Computed properties of Pb2CrSe2Te (P3m1)

This crystal was built from Pb2MnSe2Te (P3m1; itself made from PbSe by substitution) by replacing Mn by Fe, then replacing Fe by Cr.

How was it computed?
VASP relaxed the cell in PBEsol, with PBE PAW potentials (Cr_pv, Se, Te, Pb_d), a 500 eV cutoff, Gaussian smearing of 0.1 eV. A copy was also relaxed with the machine-learned potential MACE-MPA-0.

Computing times, on virtual CPUs of a shared server
Method | k-points | One run
PBEsol (VASP) | 10×10×4 | 2.7 min on 8 CPUs
r2SCAN (VASP) | 10×10×4 | 18 min on 8 CPUs
MACE-MPA-0 | n/a | under 1 s on 1 CPU
One run is the wall time to compute the 6-atom cell from scratch, at fixed geometry with those k-points, plus any analysis of its bands, orbitals and charges, which differs between methods.

The density of states is a broadened average over interpolated bands, and can be 20% or more from the value at the Fermi level itself. The spins were started parallel, and another order may lie lower.

Where are the atoms?
The crystal is trigonal, P3m1 (No. 156), with a = 3.898 Å, c = 11.641 Å. Its sites are Cr 1b (1/3, 2/3, 0.6507); Se 1b (1/3, 2/3, 0.1761), 1a (0, 0, 0.5435); Te 1c (2/3, 1/3, 0.7806); Pb 1a (0, 0, 0.0050), 1c (2/3, 1/3, 0.3441).

What does the calculation predict?
Formation energy (eV/atom): PBEsol gives −0.302, MACE-MPA-0 gives −0.359
Spin moment per atom (μB): PBEsol gives 0.53
Volume per atom (Å³): PBEsol gives 25.53, MACE-MPA-0 gives 27.32
Bulk modulus (GPa): MACE-MPA-0 gives 51
Density of states at E_F (states/eV per atom): PBEsol gives 0.32

It has no band gap in PBEsol, and the states at the Fermi level are mainly Cr d and Pb p. Local-orbital vdW-DF-cx in the program SIESTA has no result, as it relaxes the crystal to another structure.

What is known of its stability?
At 0 K, MACE-MPA-0 finds no imaginary vibration in a supercell of 24 atoms.